Triclinic AlAsS3Se from first principles

AlAsS3Se was built from GaAsS3Se (P1) by replacing Ga by Al.

How was it computed?
r2SCAN: meta-GGA DFT (our DFT code), gave the structure
HSE06: hybrid DFT (our DFT code), at the r2SCAN geometry
PBEsol: plane-wave DFT (our DFT code), relaxed for itself

Computing times, on virtual CPUs of a shared Intel Xeon server
Method | k-points | One run
r2SCAN (our DFT code) | 5×5×5 | 1.8 min on 1 CPU
PBEsol (our DFT code) | 5×5×5 | 72 s on 1 CPU
r2SCAN+D3(BJ) (our DFT code) | 5×5×5 | 72 s on 1 CPU
MGGAC (VASP) | 5×5×5 | not given
DD-RSH-CAM (VASP) | 3×3×3 | not given
HSE06 (our DFT code) | 3×3×3 | 65 s on 1 CPU
One run is the wall time to compute the 6-atom cell from scratch, at fixed geometry with those k-points, plus any analysis of its bands, orbitals and charges, which differs between methods. One run of DD-RSH-CAM (VASP) leaves out the run for its permittivity.

The formation energy's elemental references include the S8 molecule.

Where are the atoms?
data_AlAsS3Se
_symmetry_space_group_name_H-M 'P1'
_symmetry_Int_Tables_number 1
_cell_length_a 5.726
_cell_length_b 5.838
_cell_length_c 6.051
_cell_angle_alpha 117.6
_cell_angle_beta 118.17
_cell_angle_gamma 90.14
loop_
_atom_site_label
_atom_site_fract_x
_atom_site_fract_y
_atom_site_fract_z
S1 0.3878 0.8966 0.2404
S2 0.1027 0.1342 0.7512
S3 0.8556 0.3378 0.2404
Al1 0.0034 0.0029 0.0031
As1 0.7506 0.241 0.4971
Se1 0.6388 0.61 0.7633

What does the calculation predict?
Band gap (eV): r2SCAN gives 1.64, HSE06 gives 2.37, PBEsol gives 1.04
Formation energy (eV/atom): r2SCAN gives −0.508, PBEsol gives −0.377
Volume per atom (Å³): r2SCAN gives 25.25, PBEsol gives 24.11
Mean static permittivity: r2SCAN gives 7.8, PBEsol gives 9.8
Bulk modulus (GPa): PBEsol gives 20

In r2SCAN the gap is indirect; the valence edge is mainly S p and Se p; the conduction edge is mainly S p and As s. Local-orbital LDA in the program SIESTA has no result, as it relaxes the parent to another structure.

What is known of its stability?
At 0 K, r2SCAN finds no imaginary vibration at the zone centre.